Relaxed structures: C24H20ClNO2S2

In C24H20ClNO2S2, every S atom was replaced by Se or Te. Each began in the structure of C24H20ClNO2S2, and the atoms and the lattice relaxed within its symmetry.

C24H20ClNO2S2 (P-1), relaxed in rVV10:
{"group": "P-1", "cell": {"a": 9.154, "b": 9.508, "c": 13.114, "alpha": 74.55, "beta": 73.08, "gamma": 81.39}, "sites": [["C", "2i", 0.0171, 0.7385, 0.2721], ["C", "2i", 0.0266, 0.6961, 0.1706], ["C", "2i", 0.0563, 0.2207, 0.9033], ["C", "2i", 0.0586, 0.2505, 0.004], ["C", "2i", 0.0907, 0.7081, 0.4495], ["C", "2i", 0.0965, 0.64, 0.3551], ["C", "2i", 0.1188, 0.5711, 0.1442], ["C", "2i", 0.1507, 0.1507, 0.0593], ["C", "2i", 0.2247, 0.0391, 0.004], ["C", "2i", 0.2975, 0.7561, 0.7101], ["C", "2i", 0.323, 0.4928, 0.8265], ["C", "2i", 0.3232, 0.9208, 0.0369], ["C", "2i", 0.3393, 0.4116, 0.619], ["C", "2i", 0.3426, 0.3399, 0.5271], ["C", "2i", 0.3561, 0.8916, 0.6543], ["C", "2i", 0.3857, 0.6391, 0.7609], ["C", "2i", 0.4019, 0.8167, 0.9743], ["C", "2i", 0.4026, 0.2022, 0.3031], ["C", "2i", 0.4283, 0.3628, 0.7968], ["C", "2i", 0.4444, 0.3298, 0.6898], ["C", "2i", 0.4629, 0.3367, 0.248], ["C", "2i", 0.4902, 0.7259, 0.1333], ["C", "2i", 0.4931, 0.712, 0.0258], ["C", "2i", 0.4933, 0.0875, 0.3521], ["Cl", "2i", 0.1075, 0.7355, 0.7151], ["H", "2i", 0.0072, 0.6561, 0.967], ["H", "2i", 0.0279, 0.2673, 0.5057], ["H", "2i", 0.0414, 0.5355, 0.3854], ["H", "2i", 0.1474, 0.8106, 0.419], ["H", "2i", 0.1496, 0.6341, 0.5073], ["H", "2i", 0.1661, 0.1562, 0.1373], ["H", "2i", 0.2113, 0.4882, 0.8128], ["H", "2i", 0.2156, 0.6116, 0.3121], ["H", "2i", 0.2223, 0.4227, 0.6716], ["H", "2i", 0.2739, 0.408, 0.4734], ["H", "2i", 0.2824, 0.9797, 0.6184], ["H", "2i", 0.285, 0.1873, 0.3074], ["H", "2i", 0.2957, 0.2326, 0.5607], ["H", "2i", 0.3001, 0.4873, 0.9145], ["H", "2i", 0.3734, 0.5249, 0.5857], ["H", "2i", 0.3917, 0.4247, 0.2092], ["H", "2i", 0.3919, 0.8239, 0.8924], ["H", "2i", 0.4344, 0.3724, 0.0115], ["H", "2i", 0.4491, 0.9811, 0.3938], ["H", "2i", 0.4596, 0.3231, 0.4768], ["N", "2i", 0.1948, 0.4682, 0.1201], ["O", "2i", 0.0604, 0.1469, 0.7104], ["O", "2i", 0.4567, 0.7656, 0.3413], ["S", "2i", 0.1743, 0.0645, 0.8787], ["S", "2i", 0.3658, 0.8798, 0.1652]]}

C24H20ClNO2Se2 (P-1), relaxed in r2SCAN+D3(BJ):
{"group": "P-1", "cell": {"a": 9.315, "b": 9.532, "c": 13.191, "alpha": 75.33, "beta": 73.09, "gamma": 81.05}, "sites": [["C", "2i", 0.0219, 0.7291, 0.2763], ["C", "2i", 0.0314, 0.6885, 0.1749], ["C", "2i", 0.0523, 0.2288, 0.8953], ["C", "2i", 0.0595, 0.2568, 0.9943], ["C", "2i", 0.095, 0.6971, 0.4505], ["C", "2i", 0.1039, 0.632, 0.3549], ["C", "2i", 0.1236, 0.5656, 0.1463], ["C", "2i", 0.1509, 0.1592, 0.0483], ["C", "2i", 0.2253, 0.0434, 0.9982], ["C", "2i", 0.2951, 0.7447, 0.7132], ["C", "2i", 0.319, 0.9288, 0.0361], ["C", "2i", 0.3256, 0.4864, 0.8276], ["C", "2i", 0.3417, 0.4056, 0.6222], ["C", "2i", 0.3487, 0.3371, 0.5288], ["C", "2i", 0.3501, 0.8781, 0.657], ["C", "2i", 0.3833, 0.6312, 0.7629], ["C", "2i", 0.3984, 0.8191, 0.9795], ["C", "2i", 0.413, 0.2101, 0.3014], ["C", "2i", 0.4301, 0.3582, 0.7965], ["C", "2i", 0.4448, 0.3239, 0.691], ["C", "2i", 0.4694, 0.3429, 0.2466], ["C", "2i", 0.4872, 0.7165, 0.031], ["C", "2i", 0.4882, 0.7294, 0.1368], ["C", "2i", 0.4967, 0.9009, 0.6499], ["Cl", "2i", 0.1094, 0.7231, 0.7211], ["H", "2i", 0.0037, 0.6499, 0.9759], ["H", "2i", 0.0216, 0.2823, 0.5046], ["H", "2i", 0.0553, 0.5268, 0.3816], ["H", "2i", 0.1455, 0.8003, 0.423], ["H", "2i", 0.1552, 0.6246, 0.5057], ["H", "2i", 0.1662, 0.1704, 0.124], ["H", "2i", 0.2158, 0.4801, 0.8159], ["H", "2i", 0.2209, 0.6087, 0.3106], ["H", "2i", 0.227, 0.4141, 0.6742], ["H", "2i", 0.2768, 0.9634, 0.6212], ["H", "2i", 0.2827, 0.4052, 0.4757], ["H", "2i", 0.2986, 0.1938, 0.306], ["H", "2i", 0.304, 0.231, 0.5589], ["H", "2i", 0.3055, 0.4821, 0.914], ["H", "2i", 0.3722, 0.5181, 0.5931], ["H", "2i", 0.391, 0.8209, 0.8987], ["H", "2i", 0.3986, 0.4284, 0.2083], ["H", "2i", 0.4432, 0.3685, 0.0063], ["H", "2i", 0.4619, 0.9942, 0.392], ["H", "2i", 0.4639, 0.3209, 0.4804], ["N", "2i", 0.1994, 0.4647, 0.121], ["O", "2i", 0.0569, 0.1603, 0.7027], ["O", "2i", 0.4597, 0.7716, 0.3404], ["Se", "2i", 0.1757, 0.0624, 0.8637], ["Se", "2i", 0.3587, 0.8938, 0.1747]]}

C24H20ClNO2Se2 (P-1), relaxed in HSE06+D3(BJ):
{"group": "P-1", "cell": {"a": 9.364, "b": 9.537, "c": 13.327, "alpha": 75.32, "beta": 72.99, "gamma": 80.36}, "sites": [["C", "2i", 0.0213, 0.7301, 0.2742], ["C", "2i", 0.0325, 0.6898, 0.1736], ["C", "2i", 0.0506, 0.2276, 0.8956], ["C", "2i", 0.0553, 0.2556, 0.9944], ["C", "2i", 0.0925, 0.6975, 0.447], ["C", "2i", 0.1035, 0.6333, 0.3518], ["C", "2i", 0.1268, 0.5673, 0.1446], ["C", "2i", 0.1465, 0.1588, 0.0477], ["C", "2i", 0.2239, 0.0433, 0.9976], ["C", "2i", 0.2926, 0.7408, 0.7151], ["C", "2i", 0.3182, 0.9302, 0.0353], ["C", "2i", 0.3262, 0.4836, 0.8279], ["C", "2i", 0.3453, 0.8741, 0.6599], ["C", "2i", 0.3461, 0.401, 0.6251], ["C", "2i", 0.3549, 0.3342, 0.5318], ["C", "2i", 0.3818, 0.6279, 0.7641], ["C", "2i", 0.4001, 0.82, 0.9793], ["C", "2i", 0.4184, 0.2133, 0.2996], ["C", "2i", 0.4312, 0.3546, 0.7982], ["C", "2i", 0.4469, 0.3181, 0.6942], ["C", "2i", 0.4724, 0.3458, 0.2455], ["C", "2i", 0.488, 0.7328, 0.1356], ["C", "2i", 0.4888, 0.7186, 0.0306], ["C", "2i", 0.4903, 0.8973, 0.6527], ["Cl", "2i", 0.1096, 0.7186, 0.7222], ["H", "2i", 0.0101, 0.6514, 0.9761], ["H", "2i", 0.0242, 0.2814, 0.5091], ["H", "2i", 0.0572, 0.5279, 0.3775], ["H", "2i", 0.1422, 0.8004, 0.4207], ["H", "2i", 0.1519, 0.6241, 0.5019], ["H", "2i", 0.16, 0.1696, 0.1232], ["H", "2i", 0.2172, 0.4771, 0.8165], ["H", "2i", 0.2205, 0.6111, 0.3081], ["H", "2i", 0.2313, 0.4099, 0.6759], ["H", "2i", 0.2711, 0.9592, 0.6247], ["H", "2i", 0.29, 0.4042, 0.479], ["H", "2i", 0.305, 0.1965, 0.3042], ["H", "2i", 0.3059, 0.4802, 0.9133], ["H", "2i", 0.3101, 0.2288, 0.5602], ["H", "2i", 0.3764, 0.513, 0.5975], ["H", "2i", 0.3937, 0.8208, 0.8994], ["H", "2i", 0.4007, 0.4309, 0.2078], ["H", "2i", 0.4402, 0.3667, 0.0058], ["H", "2i", 0.4699, 0.9976, 0.3884], ["H", "2i", 0.4702, 0.3172, 0.4846], ["N", "2i", 0.2037, 0.4674, 0.1187], ["O", "2i", 0.0589, 0.16, 0.7051], ["O", "2i", 0.4592, 0.7791, 0.3349], ["Se", "2i", 0.1763, 0.0623, 0.8647], ["Se", "2i", 0.3572, 0.8971, 0.1718]]}

C24H20ClNO2Te2 (P-1), relaxed in r2SCAN+D3(BJ):
{"group": "P-1", "cell": {"a": 9.112, "b": 9.307, "c": 14.478, "alpha": 75.79, "beta": 71.9, "gamma": 74.46}, "sites": [["C", "2i", 0.0162, 0.7137, 0.2771], ["C", "2i", 0.0383, 0.6656, 0.1846], ["C", "2i", 0.0424, 0.2786, 0.9736], ["C", "2i", 0.0457, 0.2451, 0.8822], ["C", "2i", 0.0738, 0.6913, 0.4396], ["C", "2i", 0.1023, 0.6166, 0.3516], ["C", "2i", 0.1324, 0.1762, 0.0302], ["C", "2i", 0.1408, 0.5284, 0.1629], ["C", "2i", 0.2246, 0.0416, 0.9949], ["C", "2i", 0.264, 0.7721, 0.6858], ["C", "2i", 0.2951, 0.5175, 0.8052], ["C", "2i", 0.3183, 0.9269, 0.0432], ["C", "2i", 0.323, 0.8975, 0.6276], ["C", "2i", 0.3454, 0.4156, 0.6171], ["C", "2i", 0.3506, 0.6587, 0.743], ["C", "2i", 0.3651, 0.3342, 0.5339], ["C", "2i", 0.4143, 0.3745, 0.7824], ["C", "2i", 0.4169, 0.7966, 0.0037], ["C", "2i", 0.4419, 0.3273, 0.6881], ["C", "2i", 0.4427, 0.1957, 0.3146], ["C", "2i", 0.47, 0.9137, 0.6276], ["C", "2i", 0.493, 0.3083, 0.9416], ["C", "2i", 0.4979, 0.6787, 0.7414], ["C", "2i", 0.4994, 0.715, 0.1541], ["Cl", "2i", 0.0745, 0.7625, 0.6877], ["H", "2i", 0.0306, 0.617, 0.003], ["H", "2i", 0.0513, 0.2848, 0.5223], ["H", "2i", 0.0653, 0.5074, 0.3744], ["H", "2i", 0.1133, 0.7982, 0.4159], ["H", "2i", 0.1348, 0.198, 0.1], ["H", "2i", 0.138, 0.619, 0.492], ["H", "2i", 0.1829, 0.5148, 0.7941], ["H", "2i", 0.2217, 0.4438, 0.6582], ["H", "2i", 0.2282, 0.5897, 0.3141], ["H", "2i", 0.2513, 0.983, 0.5851], ["H", "2i", 0.2713, 0.5227, 0.883], ["H", "2i", 0.3072, 0.4072, 0.4786], ["H", "2i", 0.314, 0.2338, 0.5623], ["H", "2i", 0.329, 0.1835, 0.3125], ["H", "2i", 0.3805, 0.5253, 0.5884], ["H", "2i", 0.4145, 0.4056, 0.9715], ["H", "2i", 0.4238, 0.7838, 0.9298], ["H", "2i", 0.4336, 0.4065, 0.2138], ["H", "2i", 0.4857, 0.9869, 0.4155], ["H", "2i", 0.4891, 0.2975, 0.4977], ["N", "2i", 0.2235, 0.4149, 0.1434], ["O", "2i", 0.0773, 0.1664, 0.7055], ["O", "2i", 0.454, 0.7849, 0.3343], ["Te", "2i", 0.1969, 0.0428, 0.8535], ["Te", "2i", 0.3399, 0.9149, 0.1877]]}

C24H20ClNO2Te2 (P-1), relaxed in HSE06+D3(BJ):
{"group": "P-1", "cell": {"a": 9.135, "b": 9.33, "c": 14.479, "alpha": 75.7, "beta": 71.86, "gamma": 74.48}, "sites": [["C", "2i", 0.0166, 0.7173, 0.2741], ["C", "2i", 0.0383, 0.6692, 0.182], ["C", "2i", 0.0418, 0.2761, 0.9758], ["C", "2i", 0.0454, 0.2423, 0.8844], ["C", "2i", 0.0737, 0.6943, 0.4365], ["C", "2i", 0.1018, 0.6204, 0.3487], ["C", "2i", 0.1321, 0.1751, 0.0318], ["C", "2i", 0.1405, 0.5322, 0.1602], ["C", "2i", 0.2249, 0.0411, 0.996], ["C", "2i", 0.265, 0.7698, 0.688], ["C", "2i", 0.2968, 0.516, 0.8064], ["C", "2i", 0.319, 0.9281, 0.0437], ["C", "2i", 0.3233, 0.8952, 0.6301], ["C", "2i", 0.3457, 0.4151, 0.6186], ["C", "2i", 0.3517, 0.6569, 0.7448], ["C", "2i", 0.3646, 0.3356, 0.5353], ["C", "2i", 0.4145, 0.3734, 0.7836], ["C", "2i", 0.4177, 0.7984, 0.0034], ["C", "2i", 0.4412, 0.3262, 0.6893], ["C", "2i", 0.4434, 0.197, 0.3126], ["C", "2i", 0.4694, 0.9119, 0.63], ["C", "2i", 0.4924, 0.3057, 0.9427], ["C", "2i", 0.498, 0.6774, 0.7432], ["C", "2i", 0.4995, 0.2831, 0.8466], ["Cl", "2i", 0.0774, 0.7599, 0.6896], ["H", "2i", 0.0313, 0.6202, 0.0007], ["H", "2i", 0.051, 0.2817, 0.5253], ["H", "2i", 0.0646, 0.5118, 0.3715], ["H", "2i", 0.1136, 0.8008, 0.413], ["H", "2i", 0.1348, 0.1969, 0.1013], ["H", "2i", 0.1375, 0.6218, 0.4889], ["H", "2i", 0.1848, 0.5137, 0.7955], ["H", "2i", 0.2225, 0.443, 0.6598], ["H", "2i", 0.2273, 0.5935, 0.3112], ["H", "2i", 0.2515, 0.9805, 0.5878], ["H", "2i", 0.273, 0.5206, 0.8843], ["H", "2i", 0.3063, 0.4092, 0.4804], ["H", "2i", 0.3137, 0.2353, 0.5632], ["H", "2i", 0.3302, 0.1844, 0.3105], ["H", "2i", 0.3813, 0.5242, 0.5904], ["H", "2i", 0.4141, 0.4023, 0.9728], ["H", "2i", 0.4236, 0.7863, 0.9297], ["H", "2i", 0.433, 0.4074, 0.2123], ["H", "2i", 0.4869, 0.9885, 0.4128], ["H", "2i", 0.4881, 0.2994, 0.4984], ["N", "2i", 0.2223, 0.4196, 0.141], ["O", "2i", 0.0756, 0.1635, 0.709], ["O", "2i", 0.4569, 0.7856, 0.3325], ["Te", "2i", 0.1961, 0.042, 0.8562], ["Te", "2i", 0.3429, 0.9159, 0.1865]]}
